Relaxed structures: Mn2FeSn

One point defect at a time was put into Mn2FeSn: Fe-on-Mn antisite (next to 4 Fe and 4 Mn); Fe vacancy; Mn-on-Fe antisite. The perfect cell has 32 atoms. Its lattice was held, and the atoms relaxed.

Mn2FeSn (F-43m), spin-polarized, relaxed in PBEsol (doubtful):
{"group": "F-43m", "cell": {"a": 5.924}, "sites": [["Fe", "4b", 0, 0, 0.5], ["Mn", "4a", 0, 0, 0], ["Mn", "4d", 0.25, 0.25, 0.75], ["Sn", "4c", 0.25, 0.25, 0.25]]}

A neutral Fe-on-Mn antisite (next to 4 Fe and 4 Mn) in Mn2FeSn (F-43m), 32-atom cell, spin-polarized, relaxed in PBEsol (doubtful):
{"group": "F-43m", "cell": {"a": 11.848}, "sites": [["Fe", "4d", 0.25, 0.25, 0.75], ["Fe", "16e", 0.1248, 0.1248, 0.3752], ["Fe", "16e", 0.1268, 0.1268, 0.8732], ["Mn", "4c", 0.25, 0.25, 0.25], ["Mn", "16e", 0.125, 0.125, 0.625], ["Mn", "16e", 0.125, 0.125, 0.125], ["Mn", "24f", 0, 0, 0.2492], ["Sn", "4a", 0, 0, 0], ["Sn", "4b", 0, 0, 0.5], ["Sn", "24g", 0.001, 0.25, 0.25]]}

A neutral Fe-on-Mn antisite (next to 4 Fe and 4 Mn) in Mn2FeSn (F-43m), 32-atom cell, spin-polarized, relaxed in r2SCAN (doubtful):
{"group": "F-43m", "cell": {"a": 12.404}, "sites": [["Fe", "4d", 0.25, 0.25, 0.75], ["Fe", "16e", 0.1251, 0.1251, 0.3749], ["Fe", "16e", 0.1281, 0.1281, 0.8719], ["Mn", "4c", 0.25, 0.25, 0.25], ["Mn", "16e", 0.1256, 0.1256, 0.1256], ["Mn", "16e", 0.1262, 0.1262, 0.6262], ["Mn", "24f", 0, 0, 0.248], ["Sn", "4a", 0, 0, 0], ["Sn", "4b", 0, 0, 0.5], ["Sn", "24g", 0.0007, 0.25, 0.25]]}

A neutral Fe vacancy in Mn2FeSn (F-43m), 32-atom cell, spin-polarized, relaxed in PBEsol (doubtful):
{"group": "F-43m", "cell": {"a": 11.848}, "sites": [["Fe", "4c", 0.25, 0.25, 0.25], ["Fe", "24f", 0, 0, 0.249], ["Mn", "4a", 0, 0, 0], ["Mn", "4b", 0, 0, 0.5], ["Mn", "16e", 0.1247, 0.1247, 0.1247], ["Mn", "16e", 0.1269, 0.1269, 0.6269], ["Mn", "24g", 0.0039, 0.25, 0.25], ["Sn", "16e", 0.1249, 0.1249, 0.3751], ["Sn", "16e", 0.1307, 0.1307, 0.8693]]}

A neutral Fe vacancy in Mn2FeSn (F-43m), 32-atom cell, spin-polarized, relaxed in r2SCAN (doubtful):
{"group": "F-43m", "cell": {"a": 12.404}, "sites": [["Fe", "4c", 0.25, 0.25, 0.25], ["Fe", "24f", 0, 0, 0.2502], ["Mn", "4a", 0, 0, 0], ["Mn", "4b", 0, 0, 0.5], ["Mn", "16e", 0.1226, 0.1226, 0.1226], ["Mn", "16e", 0.1237, 0.1237, 0.6237], ["Mn", "24g", 0.0068, 0.25, 0.25], ["Sn", "16e", 0.1233, 0.1233, 0.3767], ["Sn", "16e", 0.1275, 0.1275, 0.8725]]}

A neutral Mn-on-Fe antisite in Mn2FeSn (F-43m), 32-atom cell, spin-polarized, relaxed in PBEsol (doubtful):
{"group": "F-43m", "cell": {"a": 11.848}, "sites": [["Fe", "4c", 0.25, 0.25, 0.25], ["Fe", "24f", 0, 0, 0.2505], ["Mn", "4a", 0, 0, 0], ["Mn", "4b", 0, 0, 0.5], ["Mn", "4d", 0.25, 0.25, 0.75], ["Mn", "16e", 0.124, 0.124, 0.624], ["Mn", "16e", 0.1251, 0.1251, 0.1251], ["Mn", "24g", 0.0012, 0.25, 0.75], ["Sn", "16e", 0.1238, 0.1238, 0.8762], ["Sn", "16e", 0.1251, 0.1251, 0.3749]]}

A neutral Mn-on-Fe antisite in Mn2FeSn (F-43m), 32-atom cell, spin-polarized, relaxed in r2SCAN (doubtful):
{"group": "F-43m", "cell": {"a": 12.404}, "sites": [["Fe", "4c", 0.25, 0.25, 0.25], ["Fe", "24f", 0, 0, 0.2506], ["Mn", "4a", 0, 0, 0], ["Mn", "4b", 0, 0, 0.5], ["Mn", "4d", 0.25, 0.25, 0.75], ["Mn", "16e", 0.1216, 0.1216, 0.6216], ["Mn", "16e", 0.1244, 0.1244, 0.1244], ["Mn", "24g", 0, 0.25, 0.75], ["Sn", "16e", 0.1229, 0.1229, 0.8771], ["Sn", "16e", 0.1252, 0.1252, 0.3748]]}
